Relaxed structures: Y3Sc2InN6

In Y3Sc2InN6, a fraction x of the Sc atoms was replaced by Ga. Every composition used one cell of 12 atoms with 2 of these sites, and the atoms and the lattice relaxed.

Y3Sc2InN6 (Cm), relaxed in PBEsol (VASP):
{"group": "Cm", "cell": {"a": 14.618, "b": 3.322, "c": 6.595, "beta": 102.94}, "sites": [["In", "2a", 0.1692, 0.5, 0.3318], ["N", "2a", 0.165, 0, 0.0893], ["N", "2a", 0.1664, 0, 0.5857], ["N", "2a", 0.3362, 0.5, 0.4052], ["N", "2a", 0.3366, 0.5, 0.9277], ["N", "2a", 0.4915, 0, 0.2329], ["N", "2a", 0.4995, 0, 0.7611], ["Sc", "2a", 0.3377, 0, 0.1657], ["Sc", "2a", 0.4965, 0.5, 0.9994], ["Y", "2a", 0.0015, 0, 0.4924], ["Y", "2a", 0.1666, 0.5, 0.8458], ["Y", "2a", 0.3333, 0, 0.663]]}

Y3Sc2InN6 (Cm), relaxed in PBE (CP2K):
{"group": "Cm", "cell": {"a": 14.799, "b": 3.36, "c": 6.671, "beta": 102.92}, "sites": [["In", "2a", 0.3302, 0, 0.6684], ["N", "2a", 0.0006, 0.5, 0.2391], ["N", "2a", 0.0093, 0.5, 0.7678], ["N", "2a", 0.1632, 0, 0.0722], ["N", "2a", 0.1634, 0, 0.5947], ["N", "2a", 0.3336, 0.5, 0.4133], ["N", "2a", 0.3353, 0.5, 0.9118], ["Sc", "2a", 0.0043, 0, 0.001], ["Sc", "2a", 0.1615, 0.5, 0.834], ["Y", "2a", 0.1667, 0.5, 0.3367], ["Y", "2a", 0.3336, 0, 0.1535], ["Y", "2a", 0.4984, 0.5, 0.5075]]}

Y3ScGaInN6 (Cm), relaxed in PBEsol (VASP):
{"group": "Cm", "cell": {"a": 14.773, "b": 3.289, "c": 6.468, "beta": 101.48}, "sites": [["Ga", "2a", 0.4795, 0.5, 0.9869], ["In", "2a", 0.1705, 0.5, 0.3365], ["N", "2a", 0.1659, 0, 0.5887], ["N", "2a", 0.1826, 0, 0.1037], ["N", "2a", 0.3362, 0.5, 0.9301], ["N", "2a", 0.3417, 0.5, 0.412], ["N", "2a", 0.4963, 0, 0.2153], ["N", "2a", 0.4984, 0, 0.7596], ["Sc", "2a", 0.3337, 0, 0.1666], ["Y", "2a", 0.0019, 0, 0.4814], ["Y", "2a", 0.1605, 0.5, 0.8538], ["Y", "2a", 0.3328, 0, 0.6654]]}

Y3ScGaInN6 (Cm), relaxed in PBE (CP2K):
{"group": "Cm", "cell": {"a": 14.995, "b": 3.329, "c": 6.545, "beta": 101.45}, "sites": [["Ga", "2a", 0.4779, 0.5, 0.9866], ["In", "2a", 0.171, 0.5, 0.3365], ["N", "2a", 0.166, 0, 0.5894], ["N", "2a", 0.1842, 0, 0.103], ["N", "2a", 0.3362, 0.5, 0.9299], ["N", "2a", 0.3422, 0.5, 0.4125], ["N", "2a", 0.4956, 0, 0.2163], ["N", "2a", 0.4985, 0, 0.7587], ["Sc", "2a", 0.3335, 0, 0.1669], ["Y", "2a", 0.0018, 0, 0.4809], ["Y", "2a", 0.16, 0.5, 0.8536], ["Y", "2a", 0.3331, 0, 0.6656]]}

Y3Ga2InN6 (Cm), unstable to distortion according to a learned potential, relaxed in PBEsol (VASP):
{"group": "Cm", "cell": {"a": 15.035, "b": 3.257, "c": 6.334, "beta": 102.77}, "sites": [["Ga", "2a", 0.0072, 0, 0.0005], ["Ga", "2a", 0.3503, 0, 0.1675], ["In", "2a", 0.1779, 0.5, 0.3436], ["N", "2a", 0.1455, 0, 0.0956], ["N", "2a", 0.1663, 0, 0.5892], ["N", "2a", 0.3266, 0.5, 0.9339], ["N", "2a", 0.3353, 0.5, 0.3958], ["N", "2a", 0.486, 0, 0.2068], ["N", "2a", 0.4984, 0, 0.7494], ["Y", "2a", 0.0025, 0, 0.4821], ["Y", "2a", 0.1661, 0.5, 0.8553], ["Y", "2a", 0.338, 0, 0.6803]]}

Y3Ga2InN6 (Cm), unstable to distortion according to a learned potential, relaxed in PBE (CP2K):
{"group": "Cm", "cell": {"a": 15.316, "b": 3.298, "c": 6.415, "beta": 102.66}, "sites": [["Ga", "2a", 0.1495, 0.5, 0.8343], ["Ga", "2a", 0.4909, 0.5, 0.9959], ["In", "2a", 0.3206, 0, 0.6562], ["N", "2a", 0.002, 0.5, 0.252], ["N", "2a", 0.0148, 0.5, 0.7928], ["N", "2a", 0.1642, 0, 0.6015], ["N", "2a", 0.1756, 0, 0.0675], ["N", "2a", 0.3346, 0.5, 0.4117], ["N", "2a", 0.3546, 0.5, 0.9063], ["Y", "2a", 0.1612, 0.5, 0.3181], ["Y", "2a", 0.3341, 0, 0.1472], ["Y", "2a", 0.4979, 0.5, 0.5166]]}
